Relaxed structures: Ru2CoNi

Films of Ru2CoNi with (110) faces were cut to different thicknesses. Each has the bulk's composition, and bare surfaces. Indices refer to the conventional cell of the ordered crystal (Pmmm). On the tetragonal axes of the simpler crystal in which Co and Ni aren't told apart, (110) is of the type {101}. The in-plane lattice was held at the bulk's, and all atoms relaxed.

The (110) surface of Ru2CoNi (Pmmm), 4.2 Å film, spin-polarized, relaxed in PBEsol:
8
Lattice="5.1276 0 0 0 4.4264 0 0 0 15.0917" pbc="T T F"
Ni 2.564 0.689 6.516
Co 0 0.711 6.591
Ru 1.273 2.902 6.564
Ru 3.855 2.902 6.564
Ru 1.273 1.477 8.527
Ru 3.855 1.477 8.527
Co 0 3.669 8.501
Ni 2.564 3.691 8.576

The (110) surface of Ru2CoNi (Pmmm), 6.3 Å film, spin-polarized, relaxed in PBEsol:
12
Lattice="5.1276 0 0 0 4.4264 0 0 0 17.1835" pbc="T T F"
Ni 2.564 0.715 6.542
Ru 1.265 2.92 6.542
Ru 3.863 2.92 6.542
Co 0 0.72 6.606
Ru 1.271 1.445 8.592
Ru 3.857 1.445 8.592
Co 0 3.658 8.592
Ni 2.564 3.658 8.592
Co 0 2.169 10.578
Ni 2.564 2.174 10.641
Ru 1.265 4.396 10.642
Ru 3.863 4.396 10.642

The (110) surface of Ru2CoNi (Pmmm), 8.4 Å film, spin-polarized, relaxed in PBEsol:
16
Lattice="5.1276 0 0 0 4.4264 0 0 0 19.2752" pbc="T T F"
Ni 2.564 0.695 6.504
Ru 1.278 2.927 6.549
Ru 3.85 2.927 6.549
Co 0 0.697 6.575
Ru 1.275 1.479 8.528
Ru 3.852 1.479 8.528
Co 0 3.699 8.633
Ni 2.564 3.703 8.636
Co 0 2.125 10.642
Ni 2.564 2.121 10.639
Ru 1.275 4.345 10.748
Ru 3.852 4.345 10.748
Co 0 0.701 12.701
Ru 1.278 2.898 12.726
Ru 3.85 2.898 12.726
Ni 2.564 0.703 12.771
